Computed properties of FeMnCo2Pt8 (P-31m)

This crystal was modelled from FeCo3Ni8 (P-31m) by replacing 33.3% of the Co by Mn in an ordered pattern, then replacing Ni by Pt.

How was it computed?
Our DFT code relaxed the cell in r2SCAN, with our DFT code's soft PAW datasets, plane waves to 500 eV, Gaussian smearing of 0.1 eV. That geometry also served for the hybrid HSE06 (our DFT code).

Computing times, on virtual CPUs of a shared AMD EPYC server
Method | k-points | One run
r2SCAN (our DFT code) | 9×9×4 | 1.9 min on 2 CPUs
r2SCAN (VASP) | 9×9×4 | not given
r2SCAN+rVV10 (our DFT code) | 9×9×4 | 1.8 min on 2 CPUs
HSE06 (our DFT code) | 9×9×4 | 4.5 min on 16 CPUs
HISS (our DFT code) | 9×9×4 | 1.9 min on 16 CPUs
PBEsol+DMFT (w2dynamics) | 8×8×4 | not given
One run is the wall time to compute the 12-atom cell from scratch, at fixed geometry with those k-points, plus any analysis of its bands, orbitals and charges, which differs between methods. DMFT's k-points and times are for primitive cells, which can have fewer atoms, and one run covers its bands and all the iterations of its loop.

r2SCAN tends to overstate a metal's moments. The formation energy's elemental references include antiferromagnetic fcc Mn. HSE06 tends to make a metal's bands too wide and its moments too large, so a GGA is often nearer to measurement. The density of states is a broadened average over interpolated bands, and can be 20% or more from the value at the Fermi level itself. Bulk FeMnCo2Pt8 was computed with parallel spins. At its relaxed geometry under PBEsol, the lower of two antiparallel starts ends about 20 meV per magnetic atom higher, and no other order was tried.

What does the calculation predict?
Property | r2SCAN | HSE06
Formation energy (eV/atom) | −0.204 | n/a
Spin moment per atom (μB) | 1.16 | 1.22
Volume per atom (Å³) | 14.43 | n/a
Density of states within 0.4 eV of E_F (states/eV per atom) | 0.85 | 0.44

It has no band gap in r2SCAN, and the states at the Fermi level are mainly Pt d and Co d. It has none in HSE06 or HISS either. r2SCAN-L in the program VASP has no result, as it failed a test of convergence. Dynamical mean-field theory (PBEsol+DMFT in w2dynamics; U = 7.3 eV and J = 0.88 eV on Co d; U = 6.6 eV and J = 0.82 eV on Fe d; U = 6 eV and J = 0.76 eV on Mn d) describes the paramagnet at 600 K. Such results depend on U and J. The paramagnet is a bad metal, in which d electrons of Fe and Mn scatter too strongly to form quasiparticles, so it has no mass enhancement. It has unscreened d moments of up to 3.9 μB.

What is known of its stability?
At 0 K, the machine-learned potential MACE-MPA-0 finds no imaginary vibration in a supercell of 48 atoms.

Where are the atoms?
data_FeMnCo2Pt8
_symmetry_space_group_name_H-M 'P-31m'
_symmetry_Int_Tables_number 162
_cell_length_a 4.751
_cell_length_b 4.751
_cell_length_c 8.861
_cell_angle_alpha 90
_cell_angle_beta 90
_cell_angle_gamma 120
loop_
_atom_site_label
_atom_site_fract_x
_atom_site_fract_y
_atom_site_fract_z
Fe1 0 0 0
Mn1 0 0 0.5
Co1 0.3333 0.6667 0.5
Pt1 0.3333 0.6667 0
Pt2 0 0.3364 0.2613